Relaxed structures: Nb3CN2

One point defect at a time was put into Nb3CN2: N-on-C antisite; N vacancy; Nb vacancy (next to 6 N). The perfect cell has 24 atoms. Its lattice was held, and the atoms relaxed.

Nb3CN2 (P-6m2), relaxed in r2SCAN (VASP):
{"group": "P-6m2", "cell": {"a": 2.986, "c": 8.594}, "sites": [["C", "1c", "1/3", "2/3", 0], ["N", "2h", "1/3", "2/3", 0.3369], ["Nb", "1f", "2/3", "1/3", 0.5], ["Nb", "2i", "2/3", "1/3", 0.165]]}

A neutral N-on-C antisite in Nb3CN2 (P-6m2), 24-atom cell, relaxed in r2SCAN (VASP):
{"group": "P-6m2", "cell": {"a": 5.972, "c": 8.594}, "sites": [["C", "3j", 0.0003, 0.5002, 0], ["N", "1a", 0, 0, 0], ["N", "2g", 0, 0, 0.3359], ["N", "6n", 0.0018, 0.5009, 0.336], ["Nb", "1f", "2/3", "1/3", 0.5], ["Nb", "2i", "2/3", "1/3", 0.1652], ["Nb", "3k", 0.1667, 0.3334, 0.5], ["Nb", "6n", 0.167, 0.334, 0.1655]]}

A neutral N vacancy in Nb3CN2 (P-6m2), 24-atom cell, relaxed in r2SCAN (VASP):
{"group": "P3m1", "cell": {"a": 5.972, "c": 8.594}, "sites": [["C", "1a", 0, 0, 0.0019], ["C", "3d", 0.002, 0.501, 0.9997], ["N", "1a", 0, 0, 0.6618], ["N", "3d", 0.0008, 0.5004, 0.6633], ["N", "3d", 0.0021, 0.5011, 0.3371], ["Nb", "1c", "2/3", "1/3", 0.1661], ["Nb", "1c", "2/3", "1/3", 0.4992], ["Nb", "1c", "2/3", "1/3", 0.8345], ["Nb", "3d", 0.1657, 0.3315, 0.8351], ["Nb", "3d", 0.1686, 0.3372, 0.1628], ["Nb", "3d", 0.1688, 0.3375, 0.5018]]}

A neutral Nb vacancy (next to 6 N) in Nb3CN2 (P-6m2), 24-atom cell, relaxed in r2SCAN (VASP):
{"group": "P-6m2", "cell": {"a": 5.972, "c": 8.594}, "sites": [["C", "1a", 0, 0, 0], ["C", "3j", 0.5025, 0.005, 0], ["N", "2g", 0, 0, 0.3421], ["N", "6n", 0.0221, 0.511, 0.333], ["Nb", "2i", "2/3", "1/3", 0.1795], ["Nb", "3k", 0.1755, 0.3511, 0.5], ["Nb", "6n", 0.1667, 0.3334, 0.1652]]}

A neutral Nb vacancy (next to 6 N) in Nb3CN2 (P-6m2), 24-atom cell, relaxed in PBEsol (Quantum ESPRESSO):
{"group": "P-6m2", "cell": {"a": 5.928, "c": 8.541}, "sites": [["C", "1a", 0, 0, 0], ["C", "3j", 0.5028, 0.0055, 0], ["N", "2g", 0, 0, 0.3411], ["N", "6n", 0.0219, 0.5109, 0.3324], ["Nb", "2i", "2/3", "1/3", 0.1803], ["Nb", "3k", 0.1743, 0.3486, 0.5], ["Nb", "6n", 0.167, 0.3339, 0.1658]]}
